Relaxed structures: Pt3Al

In Pt3Al, one Pt atom in 24 (site 3 of 3) was replaced by Si, Nb or W. All runs used one cell of 32 atoms, in which the atoms and the lattice relaxed.

Pt3Al (P4/mbm), relaxed in r2SCAN+rVV10:
{"group": "P4/mbm", "cell": {"a": 5.455, "c": 7.849}, "sites": [["Al", "4f", 0, 0.5, 0.2629], ["Pt", "4e", 0, 0, 0.2461], ["Pt", "4g", 0.191, 0.691, 0], ["Pt", "4h", 0.2361, 0.2639, 0.5]]}

Si substituting for Pt (site 3 of 3) in Pt3Al (P4/mbm), 1 in 24, relaxed in r2SCAN (doubtful: the cells may differ in a second way, such as a distortion that only some of them made, so their differences needn't come from the stated change):
{"group": "Imm2", "cell": {"a": 7.666, "b": 15.687, "c": 7.825}, "sites": [["Al", "4d", 0, 0.1332, 0.5123], ["Al", "4d", 0, 0.1371, 0.9883], ["Al", "4d", 0, 0.3711, 0.5015], ["Al", "4d", 0, 0.3716, 0.0013], ["Pt", "2a", 0, 0, 0.6935], ["Pt", "2b", 0, 0.5, 0.3041], ["Pt", "2b", 0, 0.5, 0.6993], ["Pt", "4c", 0.1913, 0, 0.9995], ["Pt", "4c", 0.2047, 0.5, 0.9988], ["Pt", "4d", 0, 0.2549, 0.2407], ["Pt", "4d", 0, 0.2589, 0.7612], ["Pt", "8e", 0.2239, 0.1191, 0.2573], ["Pt", "8e", 0.2393, 0.2515, 0.5021], ["Pt", "8e", 0.2466, 0.1233, 0.7509], ["Si", "2a", 0, 0, 0.2538]]}

Si substituting for Pt (site 3 of 3) in Pt3Al (P4/mbm), 1 in 24, relaxed in PBEsol (doubtful: the cells may differ in a second way, such as a distortion that only some of them made, so their differences needn't come from the stated change):
{"group": "Imm2", "cell": {"a": 7.64, "b": 15.559, "c": 7.8}, "sites": [["Al", "4d", 0, 0.1238, 0.0011], ["Al", "4d", 0, 0.124, 0.4981], ["Al", "4d", 0, 0.3659, 0.0122], ["Al", "4d", 0, 0.3693, 0.4858], ["Pt", "2a", 0, 0, 0.2734], ["Pt", "2a", 0, 0, 0.7275], ["Pt", "2b", 0, 0.5, 0.2749], ["Pt", "4c", 0.2149, 0.5, 0.9961], ["Pt", "4c", 0.2382, 0, 0.0047], ["Pt", "4d", 0, 0.2439, 0.2387], ["Pt", "4d", 0, 0.2451, 0.7616], ["Pt", "8e", 0.2278, 0.378, 0.7464], ["Pt", "8e", 0.238, 0.2488, 0.4991], ["Pt", "8e", 0.2488, 0.3763, 0.2489], ["Si", "2b", 0, 0.5, 0.7501]]}

Si substituting for Pt (site 3 of 3) in Pt3Al (P4/mbm), 1 in 24, relaxed in r2SCAN+rVV10 (doubtful: the cells may differ in a second way, such as a distortion that only some of them made, so their differences needn't come from the stated change):
{"group": "Imm2", "cell": {"a": 7.637, "b": 15.644, "c": 7.797}, "sites": [["Al", "4d", 0, 0.1281, 0.9992], ["Al", "4d", 0, 0.1283, 0.4983], ["Al", "4d", 0, 0.3634, 0.0112], ["Al", "4d", 0, 0.3671, 0.4879], ["Pt", "2a", 0, 0, 0.299], ["Pt", "2a", 0, 0, 0.698], ["Pt", "2b", 0, 0.5, 0.3044], ["Pt", "4c", 0.1926, 0.5, 0], ["Pt", "4c", 0.2069, 0, 0.0017], ["Pt", "4d", 0, 0.2417, 0.2385], ["Pt", "4d", 0, 0.2452, 0.7598], ["Pt", "8e", 0.225, 0.3804, 0.7431], ["Pt", "8e", 0.2388, 0.2485, 0.498], ["Pt", "8e", 0.247, 0.3767, 0.2491], ["Si", "2b", 0, 0.5, 0.7445]]}

Si substituting for Pt (site 3 of 3) in Pt3Al (P4/mbm), 1 in 24, relaxed in HSE06 (doubtful: the cells may differ in a second way, such as a distortion that only some of them made, so their differences needn't come from the stated change):
{"group": "Imm2", "cell": {"a": 7.642, "b": 15.623, "c": 7.82}, "sites": [["Al", "4d", 0, 0.1262, 0.9997], ["Al", "4d", 0, 0.1269, 0.4985], ["Al", "4d", 0, 0.3632, 0.0125], ["Al", "4d", 0, 0.3676, 0.4857], ["Pt", "2a", 0, 0, 0.2947], ["Pt", "2a", 0, 0, 0.7059], ["Pt", "2b", 0, 0.5, 0.297], ["Pt", "4c", 0.1966, 0.5, 0.998], ["Pt", "4c", 0.2151, 0, 0.0036], ["Pt", "4d", 0, 0.2418, 0.2369], ["Pt", "4d", 0, 0.2441, 0.7614], ["Pt", "8e", 0.223, 0.3798, 0.7436], ["Pt", "8e", 0.2373, 0.2485, 0.498], ["Pt", "8e", 0.2471, 0.3768, 0.2487], ["Si", "2b", 0, 0.5, 0.7482]]}

Nb substituting for Pt (site 3 of 3) in Pt3Al (P4/mbm), 1 in 24, relaxed in r2SCAN (doubtful: the cells may differ in a second way, such as a distortion that only some of them made, so their differences needn't come from the stated change):
{"group": "Imm2", "cell": {"a": 7.75, "b": 15.985, "c": 7.691}, "sites": [["Al", "4d", 0, 0.1304, 0.4979], ["Al", "4d", 0, 0.1317, 0.9968], ["Al", "4d", 0, 0.3555, 0.9847], ["Al", "4d", 0, 0.3664, 0.5048], ["Nb", "2b", 0, 0.5, 0.2007], ["Pt", "2a", 0, 0, 0.1828], ["Pt", "2a", 0, 0, 0.8118], ["Pt", "2b", 0, 0.5, 0.8409], ["Pt", "4c", 0.1842, 0.5, 0.503], ["Pt", "4c", 0.1903, 0, 0.5037], ["Pt", "4d", 0, 0.2464, 0.7398], ["Pt", "4d", 0, 0.2467, 0.2549], ["Pt", "8e", 0.236, 0.3766, 0.243], ["Pt", "8e", 0.245, 0.2471, 0.9977], ["Pt", "8e", 0.2487, 0.3781, 0.7504]]}

Nb substituting for Pt (site 3 of 3) in Pt3Al (P4/mbm), 1 in 24, relaxed in PBEsol (doubtful: the cells may differ in a second way, such as a distortion that only some of them made, so their differences needn't come from the stated change):
{"group": "Imm2", "cell": {"a": 7.716, "b": 15.934, "c": 7.651}, "sites": [["Al", "4d", 0, 0.1302, 0.4988], ["Al", "4d", 0, 0.1315, 0.9966], ["Al", "4d", 0, 0.3567, 0.9856], ["Al", "4d", 0, 0.3668, 0.5046], ["Nb", "2b", 0, 0.5, 0.2004], ["Pt", "2a", 0, 0, 0.1856], ["Pt", "2a", 0, 0, 0.8093], ["Pt", "2b", 0, 0.5, 0.835], ["Pt", "4c", 0.1862, 0.5, 0.5026], ["Pt", "4c", 0.193, 0, 0.5037], ["Pt", "4d", 0, 0.2472, 0.2546], ["Pt", "4d", 0, 0.2473, 0.7405], ["Pt", "8e", 0.2377, 0.3764, 0.2438], ["Pt", "8e", 0.2453, 0.2474, 0.9979], ["Pt", "8e", 0.2497, 0.3779, 0.7501]]}

Nb substituting for Pt (site 3 of 3) in Pt3Al (P4/mbm), 1 in 24, relaxed in r2SCAN+rVV10 (doubtful: the cells may differ in a second way, such as a distortion that only some of them made, so their differences needn't come from the stated change):
{"group": "Imm2", "cell": {"a": 7.724, "b": 15.942, "c": 7.664}, "sites": [["Al", "4d", 0, 0.1304, 0.4983], ["Al", "4d", 0, 0.1317, 0.9966], ["Al", "4d", 0, 0.3558, 0.9849], ["Al", "4d", 0, 0.3665, 0.5046], ["Nb", "2b", 0, 0.5, 0.2007], ["Pt", "2a", 0, 0, 0.1834], ["Pt", "2a", 0, 0, 0.8112], ["Pt", "2b", 0, 0.5, 0.8391], ["Pt", "4c", 0.1847, 0.5, 0.503], ["Pt", "4c", 0.1908, 0, 0.5035], ["Pt", "4d", 0, 0.2467, 0.7402], ["Pt", "4d", 0, 0.2468, 0.2545], ["Pt", "8e", 0.2366, 0.3765, 0.2433], ["Pt", "8e", 0.2453, 0.2472, 0.9978], ["Pt", "8e", 0.2491, 0.3781, 0.7504]]}

Nb substituting for Pt (site 3 of 3) in Pt3Al (P4/mbm), 1 in 24, relaxed in HSE06 (doubtful: the cells may differ in a second way, such as a distortion that only some of them made, so their differences needn't come from the stated change):
{"group": "Imm2", "cell": {"a": 7.739, "b": 15.965, "c": 7.655}, "sites": [["Al", "4d", 0, 0.1337, 0.4937], ["Al", "4d", 0, 0.1447, 0.0165], ["Al", "4d", 0, 0.3686, 0.0028], ["Al", "4d", 0, 0.3704, 0.5022], ["Nb", "2a", 0, 0, 0.7991], ["Pt", "2a", 0, 0, 0.1605], ["Pt", "2b", 0, 0.5, 0.1884], ["Pt", "2b", 0, 0.5, 0.8169], ["Pt", "4c", 0.1844, 0, 0.4977], ["Pt", "4c", 0.192, 0.5, 0.4958], ["Pt", "4d", 0, 0.2537, 0.7459], ["Pt", "4d", 0, 0.2545, 0.2595], ["Pt", "8e", 0.2342, 0.1234, 0.7571], ["Pt", "8e", 0.2456, 0.2528, 0.0023], ["Pt", "8e", 0.2482, 0.1221, 0.2494]]}

W substituting for Pt (site 3 of 3) in Pt3Al (P4/mbm), 1 in 24, relaxed in r2SCAN (doubtful: the cells may differ in a second way, such as a distortion that only some of them made, so their differences needn't come from the stated change):
{"group": "Imm2", "cell": {"a": 7.765, "b": 15.656, "c": 7.794}, "sites": [["Al", "4d", 0, 0.1323, 0.5149], ["Al", "4d", 0, 0.1325, 0.9849], ["Al", "4d", 0, 0.3775, 0.9958], ["Al", "4d", 0, 0.3777, 0.5043], ["Pt", "2a", 0, 0, 0.7507], ["Pt", "2b", 0, 0.5, 0.2492], ["Pt", "2b", 0, 0.5, 0.7509], ["Pt", "4c", 0.2371, 0, 0.4975], ["Pt", "4c", 0.2384, 0, 0.0026], ["Pt", "4d", 0, 0.2531, 0.7491], ["Pt", "4d", 0, 0.2547, 0.251], ["Pt", "8e", 0.2337, 0.1253, 0.2498], ["Pt", "8e", 0.2484, 0.3765, 0.2501], ["Pt", "8e", 0.2491, 0.2501, 0], ["W", "2a", 0, 0, 0.2496]]}

W substituting for Pt (site 3 of 3) in Pt3Al (P4/mbm), 1 in 24, relaxed in PBEsol (doubtful: the cells may differ in a second way, such as a distortion that only some of them made, so their differences needn't come from the stated change):
{"group": "Imm2", "cell": {"a": 7.741, "b": 15.583, "c": 7.759}, "sites": [["Al", "4d", 0, 0.1317, 0.5135], ["Al", "4d", 0, 0.1317, 0.9865], ["Al", "4d", 0, 0.3773, 0.5039], ["Al", "4d", 0, 0.3773, 0.9961], ["Pt", "2a", 0, 0, 0.75], ["Pt", "2b", 0, 0.5, 0.25], ["Pt", "2b", 0, 0.5, 0.75], ["Pt", "4c", 0.2387, 0, 0.4977], ["Pt", "4c", 0.2387, 0, 0.0023], ["Pt", "4d", 0, 0.2524, 0.7499], ["Pt", "4d", 0, 0.2539, 0.2501], ["Pt", "8e", 0.2358, 0.1253, 0.25], ["Pt", "8e", 0.2481, 0.3764, 0.25], ["Pt", "8e", 0.2499, 0.25, 0], ["W", "2a", 0, 0, 0.25]]}

W substituting for Pt (site 3 of 3) in Pt3Al (P4/mbm), 1 in 24, relaxed in r2SCAN+rVV10 (doubtful: the cells may differ in a second way, such as a distortion that only some of them made, so their differences needn't come from the stated change):
{"group": "Imm2", "cell": {"a": 7.742, "b": 15.601, "c": 7.77}, "sites": [["Al", "4d", 0, 0.1225, 0.0043], ["Al", "4d", 0, 0.1225, 0.4958], ["Al", "4d", 0, 0.3678, 0.0147], ["Al", "4d", 0, 0.3678, 0.4854], ["Pt", "2a", 0, 0, 0.2495], ["Pt", "2a", 0, 0, 0.7505], ["Pt", "2b", 0, 0.5, 0.2495], ["Pt", "4c", 0.2377, 0.5, 0.5024], ["Pt", "4c", 0.2386, 0.5, 0.9976], ["Pt", "4d", 0, 0.2454, 0.7495], ["Pt", "4d", 0, 0.2471, 0.2503], ["Pt", "8e", 0.2343, 0.3746, 0.7501], ["Pt", "8e", 0.2483, 0.1236, 0.75], ["Pt", "8e", 0.2496, 0.25, 0], ["W", "2b", 0, 0.5, 0.7502]]}

W substituting for Pt (site 3 of 3) in Pt3Al (P4/mbm), 1 in 24, relaxed in HSE06 (doubtful: the cells may differ in a second way, such as a distortion that only some of them made, so their differences needn't come from the stated change):
{"group": "Imm2", "cell": {"a": 7.743, "b": 15.617, "c": 7.779}, "sites": [["Al", "4d", 0, 0.1219, 0.0046], ["Al", "4d", 0, 0.1222, 0.4956], ["Al", "4d", 0, 0.3669, 0.0157], ["Al", "4d", 0, 0.367, 0.4841], ["Pt", "2a", 0, 0, 0.2505], ["Pt", "2a", 0, 0, 0.7497], ["Pt", "2b", 0, 0.5, 0.2501], ["Pt", "4c", 0.2364, 0.5, 0.997], ["Pt", "4c", 0.237, 0.5, 0.5029], ["Pt", "4d", 0, 0.2443, 0.7502], ["Pt", "4d", 0, 0.2468, 0.2498], ["Pt", "8e", 0.2319, 0.3746, 0.7499], ["Pt", "8e", 0.2489, 0.1233, 0.7501], ["Pt", "8e", 0.2498, 0.2499, 0.5], ["W", "2b", 0, 0.5, 0.75]]}
